Relaxed structures: Zr5Ru4Cu

Films of Zr5Ru4Cu were cut with (110) or (101) faces. Each has the bulk's composition, and bare surfaces. Indices refer to the conventional cell of the ordered crystal (P4/mmm). On the cubic axes of the simpler crystal in which Cu and Ru aren't told apart, (110) is of the type {110} and (101) is of the type {510}. The in-plane lattice was held at the bulk's, and all atoms relaxed.

The (101) surface of Zr5Ru4Cu (P4/mmm), 12.6 Å film, relaxed in r2SCAN:
40
Lattice="16.7442 0 0 0 3.2475 0 0 0 25.007" pbc="T T F"
Ru 1.201 1.624 6.736
Zr 9.636 0 6.775
Zr 12.851 0 7.213
Ru 4.611 1.624 7.429
Zr 16.175 0 7.62
Cu 7.565 1.624 7.69
Zr 2.618 0 8.285
Ru 11.044 1.624 8.373
Ru 14.168 1.624 8.926
Zr 5.775 0 9.009
Ru 0.618 1.624 9.619
Zr 9.009 0 9.653
Zr 12.275 0 10.342
Ru 3.855 1.624 10.338
Zr 15.471 0 10.874
Cu 6.921 1.624 11.001
Zr 1.92 0 11.488
Ru 10.405 1.624 11.562
Ru 13.592 1.624 12.213
Zr 5.09 0 12.27
Zr 8.501 0 12.737
Ru -0.002 1.624 12.794
Ru 3.186 1.624 13.445
Zr 11.67 0 13.519
Cu 6.67 1.624 14.006
Zr 14.863 0 14.133
Zr 1.315 0 14.665
Ru 9.735 1.624 14.669
Zr 4.581 0 15.354
Ru 12.973 1.624 15.388
Zr 7.815 0 15.998
Ru 16.167 1.624 16.081
Ru 2.546 1.624 16.634
Zr 10.972 0 16.722
Cu 6.025 1.624 17.317
Zr 14.16 0 17.387
Ru 8.98 1.624 17.578
Zr 0.74 0 17.794
Zr 3.954 0 18.232
Ru 12.39 1.624 18.271

The (101) surface of Zr5Ru4Cu (P4/mmm), 12.6 Å film, relaxed in PBEsol:
40
Lattice="16.5932 0 0 0 3.2206 0 0 0 25.007" pbc="T T F"
Zr 9.554 0 6.817
Ru 1.195 1.61 6.793
Zr 12.727 0 7.239
Ru 4.574 1.61 7.474
Zr 16.011 0 7.662
Cu 7.472 1.61 7.695
Zr 2.596 0 8.326
Ru 10.942 1.61 8.417
Zr 5.733 0 9.049
Ru 14.046 1.61 8.959
Ru 0.611 1.61 9.641
Zr 8.934 0 9.666
Zr 12.17 0 10.354
Ru 3.827 1.61 10.359
Zr 15.329 0 10.886
Cu 6.849 1.61 11.023
Zr 1.9 0 11.498
Ru 10.318 1.61 11.571
Ru 13.469 1.61 12.218
Zr 5.035 0 12.291
Zr 8.433 0 12.716
Ru -0.001 1.61 12.789
Ru 3.149 1.61 13.436
Zr 11.567 0 13.509
Cu 6.619 1.61 13.984
Zr 14.732 0 14.121
Ru 9.64 1.61 14.648
Zr 1.298 0 14.653
Zr 4.533 0 15.341
Ru 12.857 1.61 15.366
Zr 7.735 0 15.958
Ru 16.015 1.61 16.048
Ru 2.526 1.61 16.59
Zr 10.871 0 16.681
Zr 14.05 0 17.345
Cu 5.996 1.61 17.312
Ru 8.893 1.61 17.533
Zr 0.741 0 17.768
Zr 3.913 0 18.19
Ru 12.273 1.61 18.214
